Relaxed structures: V2S3Se

The S and Se atoms of V2S3Se were arranged in different patterns on the sites that they share. All patterns used one cell of 12 atoms with 8 of these sites, and the atoms and the lattice relaxed.

V2S3Se (P-6m2), P-6m2 order with 20% unlike pairs, spin-polarized, relaxed in PBE+D3(BJ) (VASP):
{"group": "P-6m2", "cell": {"a": 3.173, "c": 23.584}, "sites": [["S", "2g", 0, 0, 0.1822], ["S", "2h", "1/3", "2/3", 0.0624], ["S", "2h", "1/3", "2/3", 0.4376], ["Se", "2g", 0, 0, 0.3134], ["V", "1a", 0, 0, 0], ["V", "1b", 0, 0, 0.5], ["V", "2h", "1/3", "2/3", 0.2426]]}

V2S3Se (P-6m2), P-6m2 order with 15% unlike pairs, spin-polarized, relaxed in PBE+D3(BJ) (VASP):
{"group": "P-6m2", "cell": {"a": 3.173, "c": 23.415}, "sites": [["S", "2g", 0, 0, 0.0627], ["S", "2h", "1/3", "2/3", 0.1822], ["S", "2h", "1/3", "2/3", 0.3076], ["Se", "2g", 0, 0, 0.4304], ["V", "1c", "1/3", "2/3", 0], ["V", "1d", "1/3", "2/3", 0.5], ["V", "2g", 0, 0, 0.2448]]}
